Crystal record: TaWHf2N2 (P4mm)

TaWHf2N2 was modelled from TaWRu2N2 (P4mm; itself made from TaMoN by substitution) by replacing Ru by Hf.

We optimised the atoms and lattice with plane-wave PBEsol, keeping the symmetry. For comparison we relaxed it with the machine-learned potential PET-OMat-S.

Computing times, on virtual CPUs of a shared Intel Xeon (Granite Rapids) server
Method | k-points | One run
PBEsol | 14×14×5 | 96 s on 1 CPU
r2SCAN | 14×14×5 | 2.3 min on 1 CPU
PET-OMat-S | n/a | under 1 s on 1 CPU
One run is the wall time to compute the 6-atom cell from scratch, at fixed geometry with those k-points, plus any analysis of its bands, orbitals and charges, which differs between methods.

A machine-learned potential finds that this structure, once disturbed, distorts and gains at least 32 meV per atom. The plasma energy is the unscreened one, from the bands' slopes on the Fermi surface, which was sampled on a fine grid of its own, and not on the k-mesh. It is not the plasmon's energy, which is shifted by transitions between bands. Among metals that have been measured, Drude fits to optical data mostly come within 10% of such values for simple and noble metals. They are up to about 40% lower for transition metals and their compounds, and lower still for strongly correlated ones. The mean over directions is a root mean square, and can be far from the value in any one direction: here the values in the basal plane and along c differ by a factor of up to 1.5. Spin-orbit coupling can matter with Hf, Ta and W: in tests on metals with 5d elements, it lowered the plasma energy by 5% typically and 17% at most. The product ρλ of resistivity and mean free path follows from the Fermi surface alone, which was sampled on a fine grid of its own, and not on the k-mesh. It assumes one mean free path λ for all electrons, and gives neither ρ nor λ by itself. The smaller it is, the less resistivity a thin film's or wire's surfaces add. As a guide to real films it is rough: among metals that have been measured, fits to resistivity against thickness match it for some, and are larger for most, at times tenfold. The mean over directions is a harmonic one, and can be far from the value in any one direction: here the values in the basal plane and along c differ by a factor of up to 2.2. Spin-orbit coupling can matter with Hf, Ta and W: in tests on W and Pt, it raised ρλ by 10 to 25%.

data_TaWHf2N2
_symmetry_space_group_name_H-M 'P4mm'
_symmetry_Int_Tables_number 99
_cell_length_a 3.01
_cell_length_b 3.01
_cell_length_c 9.262
_cell_angle_alpha 90
_cell_angle_beta 90
_cell_angle_gamma 90
loop_
_atom_site_label
_atom_site_fract_x
_atom_site_fract_y
_atom_site_fract_z
N1 0 0 0.3976
N2 0.5 0.5 0.608
Hf1 0.5 0.5 0.8579
Hf2 0 0 0.1326
Ta1 0.5 0.5 0.3629
W1 0 0 0.641

At 0 K, PBEsol finds no imaginary vibration at the zone centre, though PET-OMat-S finds it unstable, with imaginary vibration in a supercell of 24 atoms (down to 62i cm⁻¹).

Method | Formation energy (eV/atom) | Volume per atom (Å³) | Drude plasma energy (mean over directions), in eV | Resistivity times mean free path, ρλ (mean over directions), in 10⁻¹⁶ Ω m²
PBEsol | −0.551 | 13.98 | 3.47 | 12.4
PET-OMat-S | −0.481 | 14.20 | n/a | n/a

It has no band gap in PBEsol, and the states at the Fermi level are mainly Hf d and W d.